Relaxed structures: TiCoSi

In TiCoSi, one Si atom in 9 (next to 6 Co and 3 Ti) was replaced by Mn, Cu or Au. All runs used one cell of 27 atoms, in which the atoms and the lattice relaxed.

Mn substituting for Si (next to 6 Co and 3 Ti) in TiCoSi (P-62m), 1 in 9, spin-polarized, relaxed in PBEsol:
{"group": "R3m", "cell": {"a": 10.302, "c": 11.074}, "sites": [["Co", "9b", 0.0795, 0.159, 0.1696], ["Co", "9b", 0.0795, 0.159, 0.8291], ["Co", "9b", 0.081, 0.162, 0.4998], ["Mn", "3a", 0, 0, 0.999], ["Si", "3a", 0, 0, 0.3362], ["Si", "3a", 0, 0, 0.663], ["Si", "18c", 0, 0.3332, 0.1671], ["Ti", "9b", 0.1881, 0.3762, 0], ["Ti", "9b", 0.19, 0.38, 0.3352], ["Ti", "9b", 0.1971, 0.3941, 0.6661]]}

Cu substituting for Si (next to 6 Co and 3 Ti) in TiCoSi (P-62m), 1 in 9, relaxed in PBEsol:
{"group": "R3m", "cell": {"a": 10.289, "c": 11.116}, "sites": [["Co", "9b", 0.0802, 0.1604, 0.8268], ["Co", "9b", 0.0804, 0.1609, 0.1726], ["Co", "9b", 0.081, 0.162, 0.5006], ["Cu", "3a", 0, 0, 0.9995], ["Si", "3a", 0, 0, 0.3374], ["Si", "3a", 0, 0, 0.6633], ["Si", "18c", 0.0019, 0.3351, 0.5], ["Ti", "9b", 0.187, 0.3741, 0.0014], ["Ti", "9b", 0.1883, 0.3767, 0.3316], ["Ti", "9b", 0.1956, 0.3912, 0.667]]}

Au substituting for Si (next to 6 Co and 3 Ti) in TiCoSi (P-62m), 1 in 9, relaxed in PBEsol:
{"group": "R3m", "cell": {"a": 10.292, "c": 11.333}, "sites": [["Au", "3a", 0, 0, 0.0006], ["Co", "9b", 0.0809, 0.1619, 0.5002], ["Co", "9b", 0.0811, 0.1623, 0.8196], ["Co", "9b", 0.0814, 0.1628, 0.1814], ["Si", "3a", 0, 0, 0.3407], ["Si", "3a", 0, 0, 0.66], ["Si", "18c", 0.0001, 0.3329, 0.4997], ["Ti", "9b", 0.1862, 0.3723, 0.9993], ["Ti", "9b", 0.1875, 0.375, 0.3335], ["Ti", "9b", 0.189, 0.3781, 0.6662]]}
